Relaxed structures: WSSe

Shear strain was applied to WSSe between [1-100] and [11-20]. The strain is the decrease of the right angle between them, in hundredths of a radian. Indices refer to the conventional cell of the ordered crystal (P-3m1). Only the atoms relaxed in the strained cells.

WSSe (P-3m1), relaxed in LDA (GPAW):
{"group": "P-3m1", "cell": {"a": 3.184, "c": 12.473}, "sites": [["S", "2d", "1/3", "2/3", 0.6178], ["Se", "2d", "1/3", "2/3", 0.8764], ["W", "2d", "1/3", "2/3", 0.2599]]}

WSSe (P-3m1), +1.5% shear strain between [1-100] and [11-20], relaxed in PBE+D3(BJ) (VASP):
{"group": "P-1", "cell": {"a": 3.195, "b": 3.216, "c": 12.47, "alpha": 90.0, "beta": 90.0, "gamma": 119.35}, "sites": [["S", "2i", 0.3333, 0.6688, 0.3833], ["Se", "2i", 0.3333, 0.6686, 0.1217], ["W", "2i", 0.3333, 0.6663, 0.7403]]}

WSSe (P-3m1), +1.5% shear strain between [1-100] and [11-20], relaxed in LDA (GPAW):
{"group": "P-1", "cell": {"a": 3.164, "b": 3.185, "c": 12.472, "alpha": 90.0, "beta": 90.0, "gamma": 119.35}, "sites": [["S", "2i", 0.3333, 0.6685, 0.3822], ["Se", "2i", 0.3333, 0.6684, 0.1236], ["W", "2i", 0.3333, 0.6666, 0.7402]]}

WSSe (P-3m1), +3% shear strain between [1-100] and [11-20], relaxed in PBE+D3(BJ) (VASP):
{"group": "P-1", "cell": {"a": 3.174, "b": 3.216, "c": 12.47, "alpha": 90.0, "beta": 90.0, "gamma": 118.71}, "sites": [["S", "2i", 0.3331, 0.6708, 0.3833], ["Se", "2i", 0.3331, 0.6706, 0.1217], ["W", "2i", 0.3333, 0.666, 0.7403]]}

WSSe (P-3m1), +3% shear strain between [1-100] and [11-20], relaxed in LDA (GPAW):
{"group": "P-1", "cell": {"a": 3.143, "b": 3.185, "c": 12.472, "alpha": 90.0, "beta": 90.0, "gamma": 118.71}, "sites": [["S", "2i", 0.3331, 0.6703, 0.3822], ["Se", "2i", 0.3331, 0.67, 0.1236], ["W", "2i", 0.3334, 0.6665, 0.7401]]}

WSSe (P-3m1), +4.5% shear strain between [1-100] and [11-20], relaxed in PBE+D3(BJ) (VASP):
{"group": "P-1", "cell": {"a": 3.153, "b": 3.217, "c": 12.47, "alpha": 90.0, "beta": 90.0, "gamma": 118.05}, "sites": [["S", "2i", 0.3325, 0.6739, 0.3832], ["Se", "2i", 0.3325, 0.6734, 0.1217], ["W", "2i", 0.3338, 0.6646, 0.7403]]}

WSSe (P-3m1), +4.5% shear strain between [1-100] and [11-20], relaxed in LDA (GPAW):
{"group": "P-1", "cell": {"a": 3.123, "b": 3.185, "c": 12.472, "alpha": 90.0, "beta": 90.0, "gamma": 118.05}, "sites": [["S", "2i", 0.3325, 0.6725, 0.3822], ["Se", "2i", 0.3325, 0.6721, 0.1236], ["W", "2i", 0.3337, 0.666, 0.7401]]}
